Relaxed structures: TiNbMo2

One point defect at a time was put into TiNbMo2: Ti vacancy; Nb vacancy; Mo-on-Nb antisite. The perfect cell has 32 atoms. Its lattice was held, and the atoms relaxed.

TiNbMo2 (Fm-3m), relaxed in r2SCAN (VASP):
{"group": "Fm-3m", "cell": {"a": 6.378}, "sites": [["Mo", "8c", 0.25, 0.25, 0.25], ["Nb", "4b", 0, 0, 0.5], ["Ti", "4a", 0, 0, 0]]}

A neutral Ti vacancy in TiNbMo2 (Fm-3m), 32-atom cell, relaxed in r2SCAN (VASP):
{"group": "Fm-3m", "cell": {"a": 12.755}, "sites": [["Mo", "32f", 0.1205, 0.1205, 0.1205], ["Mo", "32f", 0.1268, 0.1268, 0.3732], ["Nb", "8c", 0.25, 0.25, 0.25], ["Nb", "24e", 0, 0, 0.2539], ["Ti", "4b", 0, 0, 0.5], ["Ti", "24d", 0, 0.25, 0.25]]}

A neutral Ti vacancy in TiNbMo2 (Fm-3m), 32-atom cell, relaxed in PBEsol (VASP):
{"group": "Fm-3m", "cell": {"a": 12.64}, "sites": [["Mo", "32f", 0.1211, 0.1211, 0.1211], ["Mo", "32f", 0.1266, 0.1266, 0.3734], ["Nb", "8c", 0.25, 0.25, 0.25], ["Nb", "24e", 0, 0, 0.253], ["Ti", "4b", 0, 0, 0.5], ["Ti", "24d", 0, 0.25, 0.25]]}

A neutral Nb vacancy in TiNbMo2 (Fm-3m), 32-atom cell, relaxed in r2SCAN (VASP):
{"group": "Fm-3m", "cell": {"a": 12.755}, "sites": [["Mo", "32f", 0.1165, 0.1165, 0.3835], ["Mo", "32f", 0.1281, 0.1281, 0.1281], ["Nb", "4a", 0, 0, 0], ["Nb", "24d", 0, 0.25, 0.25], ["Ti", "8c", 0.25, 0.25, 0.25], ["Ti", "24e", 0, 0, 0.2433]]}

A neutral Nb vacancy in TiNbMo2 (Fm-3m), 32-atom cell, relaxed in PBEsol (VASP):
{"group": "Fm-3m", "cell": {"a": 12.64}, "sites": [["Mo", "32f", 0.1181, 0.1181, 0.3819], ["Mo", "32f", 0.1276, 0.1276, 0.1276], ["Nb", "4a", 0, 0, 0], ["Nb", "24d", 0, 0.25, 0.25], ["Ti", "8c", 0.25, 0.25, 0.25], ["Ti", "24e", 0, 0, 0.2454]]}

A neutral Mo-on-Nb antisite in TiNbMo2 (Fm-3m), 32-atom cell, relaxed in r2SCAN (VASP):
{"group": "Fm-3m", "cell": {"a": 12.755}, "sites": [["Mo", "4b", 0, 0, 0.5], ["Mo", "32f", 0.1234, 0.1234, 0.3766], ["Mo", "32f", 0.1256, 0.1256, 0.1256], ["Nb", "4a", 0, 0, 0], ["Nb", "24d", 0, 0.25, 0.25], ["Ti", "8c", 0.25, 0.25, 0.25], ["Ti", "24e", 0, 0, 0.2499]]}

A neutral Mo-on-Nb antisite in TiNbMo2 (Fm-3m), 32-atom cell, relaxed in PBEsol (VASP):
{"group": "Fm-3m", "cell": {"a": 12.64}, "sites": [["Mo", "4b", 0, 0, 0.5], ["Mo", "32f", 0.1236, 0.1236, 0.3764], ["Mo", "32f", 0.1255, 0.1255, 0.1255], ["Nb", "4a", 0, 0, 0], ["Nb", "24d", 0, 0.25, 0.25], ["Ti", "8c", 0.25, 0.25, 0.25], ["Ti", "24e", 0, 0, 0.2501]]}
